Relaxed structures: Ni4AgCuSn2

Shear strain was applied to Ni4AgCuSn2 between [001] and [010]. The strain is the decrease of the right angle between them, in hundredths of a radian. Indices refer to the conventional cell of the ordered crystal (Pm). Only the atoms relaxed in the strained cells.

Ni4AgCuSn2 (Pm), +1.5% shear strain between [001] and [010], relaxed in PBEsol:
8
Lattice="2.837 0.0213 -4.6852 -0.0323 -4.302 0 -5.3731 -0.0403 -0.0001" pbc="T T T"
Ni -1.321 -2.155 -3.93
Ni 1.421 -2.144 -3.888
Sn 0.064 -4.301 -3.17
Ni -2.575 -4.317 -3.136
Sn -2.736 -2.168 -1.619
Cu 0.04 -2.16 -1.481
Ni -4.007 -4.328 -0.781
Ag -1.192 -0.014 -0.736

Ni4AgCuSn2 (Pm), +3% shear strain between [001] and [010], relaxed in PBEsol:
8
Lattice="2.837 0.0426 -4.6852 -0.0645 -4.302 0 -5.3731 -0.0806 -0.0001" pbc="T T T"
Ni -1.339 -2.16 -3.933
Ni 1.404 -2.136 -3.889
Sn 0.031 -4.299 -3.169
Ni -2.607 -4.333 -3.133
Sn -2.752 -2.184 -1.619
Cu 0.023 -2.169 -1.485
Ni -4.038 -4.353 -0.78
Ag -1.19 -0.029 -0.733

Ni4AgCuSn2 (Pm), +4.5% shear strain between [001] and [010], relaxed in PBEsol:
8
Lattice="2.837 0.0638 -4.6852 -0.0968 -4.302 0 -5.3731 -0.1209 -0.0001" pbc="T T T"
Ni -1.357 -2.164 -3.937
Ni 1.387 -2.129 -3.891
Sn -0.002 -4.298 -3.169
Ni -2.639 -4.348 -3.127
Sn -2.768 -2.201 -1.619
Cu 0.005 -2.177 -1.491
Ni -4.068 -4.378 -0.777
Ag -1.186 -0.043 -0.73
